Relaxed structures: Au3Ni4In2

Biaxial strain was applied to Au3Ni4In2 in the (001) plane. Positive strain is tensile. Indices refer to the conventional cell of the ordered crystal (C2/m). The atoms and the rest of the lattice relaxed, so that the only stress is the imposed one.

Au3Ni4In2 (C2/m), -2% biaxial strain in the (001) plane, relaxed in r2SCAN:
{"group": "C2/m", "cell": {"a": 7.865, "b": 4.021, "c": 8.377, "beta": 97.82}, "sites": [["Au", "2a", 0, 0, 0], ["Au", "4i", 0.1641, 0.5, 0.5717], ["In", "4i", 0.1675, 0.5, 0.2167], ["Ni", "4i", 0.0002, 0, 0.6779], ["Ni", "4i", 0.1677, 0.5, 0.8946]]}

Au3Ni4In2 (C2/m), -2% biaxial strain in the (001) plane, relaxed in PBEsol:
{"group": "C2/m", "cell": {"a": 7.819, "b": 4.005, "c": 8.297, "beta": 97.74}, "sites": [["Au", "2a", 0, 0, 0], ["Au", "4i", 0.1642, 0.5, 0.5704], ["In", "4i", 0.1675, 0.5, 0.2171], ["Ni", "4i", 0.0002, 0, 0.3253], ["Ni", "4i", 0.1676, 0.5, 0.8948]]}

Au3Ni4In2 (C2/m), -2% biaxial strain in the (001) plane, relaxed in HSE06:
{"group": "C2/m", "cell": {"a": 7.623, "b": 4.122, "c": 8.36, "beta": 94.18}, "sites": [["Au", "2a", 0, 0, 0], ["Au", "4i", 0.1649, 0.5, 0.5724], ["In", "4i", 0.1673, 0.5, 0.2167], ["Ni", "4i", 0.0001, 0, 0.321], ["Ni", "4i", 0.1676, 0.5, 0.8949]]}

Au3Ni4In2 (C2/m), -1% biaxial strain in the (001) plane, relaxed in r2SCAN:
{"group": "C2/m", "cell": {"a": 7.945, "b": 4.062, "c": 8.278, "beta": 98.21}, "sites": [["Au", "2a", 0, 0, 0], ["Au", "4i", 0.164, 0.5, 0.5709], ["In", "4i", 0.1676, 0.5, 0.2171], ["Ni", "4i", 0, 0, 0.3259], ["Ni", "4i", 0.1675, 0.5, 0.8952]]}

Au3Ni4In2 (C2/m), -1% biaxial strain in the (001) plane, relaxed in PBEsol:
{"group": "C2/m", "cell": {"a": 7.898, "b": 4.046, "c": 8.207, "beta": 98.13}, "sites": [["Au", "2a", 0, 0, 0], ["Au", "4i", 0.1641, 0.5, 0.5697], ["In", "4i", 0.1676, 0.5, 0.2174], ["Ni", "4i", 0.0004, 0, 0.3284], ["Ni", "4i", 0.1675, 0.5, 0.8951]]}

Au3Ni4In2 (C2/m), -1% biaxial strain in the (001) plane, relaxed in HSE06:
{"group": "C2/m", "cell": {"a": 7.7, "b": 4.164, "c": 8.27, "beta": 94.45}, "sites": [["Au", "2a", 0, 0, 0], ["Au", "4i", 0.1648, 0.5, 0.5718], ["In", "4i", 0.1673, 0.5, 0.2172], ["Ni", "4i", 0.0003, 0, 0.3243], ["Ni", "4i", 0.1675, 0.5, 0.8958]]}

Au3Ni4In2 (C2/m), +1% biaxial strain in the (001) plane, relaxed in r2SCAN:
{"group": "C2/m", "cell": {"a": 8.106, "b": 4.144, "c": 8.124, "beta": 99.45}, "sites": [["Au", "2a", 0, 0, 0], ["Au", "4i", 0.164, 0.5, 0.5695], ["In", "4i", 0.168, 0.5, 0.2174], ["Ni", "4i", 0.0002, 0, 0.6684], ["Ni", "4i", 0.1666, 0.5, 0.8953]]}

Au3Ni4In2 (C2/m), +1% biaxial strain in the (001) plane, relaxed in PBEsol:
{"group": "C2/m", "cell": {"a": 8.058, "b": 4.128, "c": 8.066, "beta": 99.31}, "sites": [["Au", "2a", 0, 0, 0], ["Au", "4i", 0.164, 0.5, 0.5684], ["In", "4i", 0.168, 0.5, 0.2175], ["Ni", "4i", 0.0001, 0, 0.333], ["Ni", "4i", 0.1665, 0.5, 0.895]]}

Au3Ni4In2 (C2/m), +1% biaxial strain in the (001) plane, relaxed in HSE06:
{"group": "C2/m", "cell": {"a": 7.854, "b": 4.248, "c": 8.129, "beta": 95.15}, "sites": [["Au", "2a", 0, 0, 0], ["Au", "4i", 0.1648, 0.5, 0.5708], ["In", "4i", 0.1675, 0.5, 0.2179], ["Ni", "4i", 0.0001, 0, 0.3291], ["Ni", "4i", 0.1671, 0.5, 0.897]]}

Au3Ni4In2 (C2/m), +2% biaxial strain in the (001) plane, relaxed in r2SCAN:
{"group": "C2/m", "cell": {"a": 8.187, "b": 4.185, "c": 8.064, "beta": 100.33}, "sites": [["Au", "2a", 0, 0, 0], ["Au", "4i", 0.164, 0.5, 0.5687], ["In", "4i", 0.1685, 0.5, 0.2173], ["Ni", "4i", 0.0005, 0, 0.6663], ["Ni", "4i", 0.1656, 0.5, 0.8948]]}

Au3Ni4In2 (C2/m), +2% biaxial strain in the (001) plane, relaxed in PBEsol:
{"group": "C2/m", "cell": {"a": 8.138, "b": 4.169, "c": 8.009, "beta": 100.2}, "sites": [["Au", "2a", 0, 0, 0], ["Au", "4i", 0.1641, 0.5, 0.5675], ["In", "4i", 0.1685, 0.5, 0.2173], ["Ni", "4i", 0.0002, 0, 0.6652], ["Ni", "4i", 0.1656, 0.5, 0.8945]]}

Au3Ni4In2 (C2/m), +2% biaxial strain in the (001) plane, relaxed in HSE06:
{"group": "C2/m", "cell": {"a": 7.93, "b": 4.29, "c": 8.069, "beta": 95.75}, "sites": [["Au", "2a", 0, 0, 0], ["Au", "4i", 0.165, 0.5, 0.5703], ["In", "4i", 0.1677, 0.5, 0.218], ["Ni", "4i", 0.0003, 0, 0.6688], ["Ni", "4i", 0.1665, 0.5, 0.8972]]}

Au3Ni4In2 (C2/m), +2% biaxial strain in the (001) plane, other dimensions held, relaxed in r2SCAN:
{"group": "C2/m", "cell": {"a": 8.186, "b": 4.185, "c": 8.199, "beta": 98.91}, "sites": [["Au", "2a", 0, 0, 0], ["Au", "4i", 0.1634, 0.5, 0.5702], ["In", "4i", 0.1681, 0.5, 0.2176], ["Ni", "4i", 0.0001, 0, 0.3309], ["Ni", "4i", 0.1671, 0.5, 0.8959]]}

Au3Ni4In2 (C2/m), +2% biaxial strain in the (001) plane, other dimensions held, relaxed in PBEsol:
{"group": "C2/m", "cell": {"a": 8.138, "b": 4.169, "c": 8.135, "beta": 98.81}, "sites": [["Au", "2a", 0, 0, 0], ["Au", "4i", 0.1635, 0.5, 0.5687], ["In", "4i", 0.1682, 0.5, 0.2177], ["Ni", "4i", 0.0005, 0, 0.3328], ["Ni", "4i", 0.1669, 0.5, 0.8955]]}

Au3Ni4In2 (C2/m), +2% biaxial strain in the (001) plane, other dimensions held, relaxed in HSE06:
{"group": "C2/m", "cell": {"a": 7.933, "b": 4.29, "c": 8.195, "beta": 94.92}, "sites": [["Au", "2a", 0, 0, 0], ["Au", "4i", 0.1645, 0.5, 0.5711], ["In", "4i", 0.1677, 0.5, 0.2179], ["Ni", "4i", 0.0003, 0, 0.3284], ["Ni", "4i", 0.1674, 0.5, 0.8973]]}
